Computed properties of SrCa2AgN (P4/mmm)

The starting structure is a calculated one from the Alexandria database (agm001620663).

The geometry is from r2SCAN (our DFT code, 500 eV cutoff) under symmetry constraints. Values from PBEsol (our DFT code) follow a separate relaxation.

Computing times, on virtual CPUs of a shared Intel Xeon server
Method | k-points | One run
r2SCAN (our DFT code) | 8×8×7 | 88 s on 1 CPU
PBEsol (our DFT code) | 8×8×7 | 42 s on 1 CPU
LAK (VASP) | 8×8×7 | not given
MN12-L (VASP) | 8×8×7 | not given
HSE06 (our DFT code) | 7×7×6 | 73 s on 4 CPUs
One run is the wall time to compute the 5-atom cell from scratch, at fixed geometry with those k-points, plus any analysis of its bands, orbitals and charges, which differs between methods.

The plasma energy is the unscreened one, from the bands' slopes on the Fermi surface, which was sampled on a fine grid of its own, and not on the k-mesh. It is not the plasmon's energy, which is shifted by transitions between bands. Among metals that have been measured, Drude fits to optical data mostly come within 10% of such values for simple and noble metals. They are up to about 40% lower for transition metals and their compounds, and lower still for strongly correlated ones. The mean over directions is a root mean square. The product ρλ of resistivity and mean free path follows from the Fermi surface alone, which was sampled on a fine grid of its own, and not on the k-mesh. It assumes one mean free path λ for all electrons, and gives neither ρ nor λ by itself. The smaller it is, the less resistivity a thin film's or wire's surfaces add. As a guide to real films it is rough: among metals that have been measured, fits to resistivity against thickness match it for some, and are larger for most, at times tenfold. The mean over directions is a harmonic one.

The crystal is tetragonal (P4/mmm). Its primitive cell in fractional coordinates:
a, b, c = 4.839, 4.839, 5.294 Å; α, β, γ = 90°, 90°, 90°
N 0 0 0.5
Ca 0 0.5 0.5
Ca 0.5 0 0.5
Sr 0 0 0
Ag 0.5 0.5 0

Property | r2SCAN | PBEsol
Formation energy (eV/atom) | −0.559 | −0.528
Volume per atom (Å³) | 24.80 | 24.05
Drude plasma energy (mean over directions), in eV | 3.44 | 3.30
Resistivity times mean free path, ρλ (mean over directions), in 10⁻¹⁶ Ω m² | 21.1 | 21.3

It has no band gap in r2SCAN. It has none in HSE06 either.

At 0 K, PBEsol in the program VASP finds no imaginary vibration at the zone centre.